Crystal record: Pd2CuSn4 (C2/m)

This crystal was derived from Pd2NiSn4 (P-1) by replacing Ni by Cu.

Method
Structure relaxed by r2SCAN in the program VASP. Relaxed separately: PBEsol (VASP), the machine-learned potential MACE-MPA-0 and optPBE-vdW (VASP).

Computing times, on virtual CPUs of a shared Intel Xeon server
Method | k-points | One run
r2SCAN (VASP) | 10×6×10 | 4.3 min on 12 CPUs
PBEsol (VASP) | 10×6×10 | 3 min on 4 CPUs
optPBE-vdW (VASP) | 10×6×10 | 3.5 min on 6 CPUs
MACE-MPA-0 | n/a | under 1 s on 1 CPU
One run is the wall time to compute the 7-atom cell from scratch, at fixed geometry with those k-points, plus any analysis of its bands, orbitals and charges, which differs between methods.

optPBE-vdW is a nonlocal van der Waals functional whose exchange was fitted to molecular dimers. The density of states is a broadened average over interpolated bands, and can be 20% or more from the value at the Fermi level itself.

Structure
The crystal is monoclinic (C2/m). Its primitive cell in extended XYZ format, in Å:
7
Lattice="3.9394 0.0223 -0.0033 -0.0377 6.6489 -0.1193 -1.947 -3.1831 5.6369" pbc="T T T"
Cu 0 0 0
Pd 0.001 0.28 2.735
Pd 1.954 3.208 2.78
Sn -0.013 2.431 1.094
Sn 1.968 1.057 4.42
Sn 0.015 -2.007 4.182
Sn 1.94 5.494 1.332

Properties
Method | Formation energy (eV/atom) | Volume per atom (Å³) | Bulk modulus (GPa) | Density of states at E_F (states/eV per atom)
r2SCAN | −0.233 | 20.87 | n/a | 0.31
PBEsol | −0.312 | 20.33 | n/a | 0.33
MACE-MPA-0 | −0.275 | 21.40 | 65 | n/a
optPBE-vdW | −0.244 | 21.87 | n/a | 0.37

It has no band gap in r2SCAN, and the states at the Fermi level are mainly Sn p and Pd d. N12 in the program VASP has no result, as it relaxes the parent to another structure.

Stability
At 0 K, MACE-MPA-0 finds a vibration that is very soft or unstable.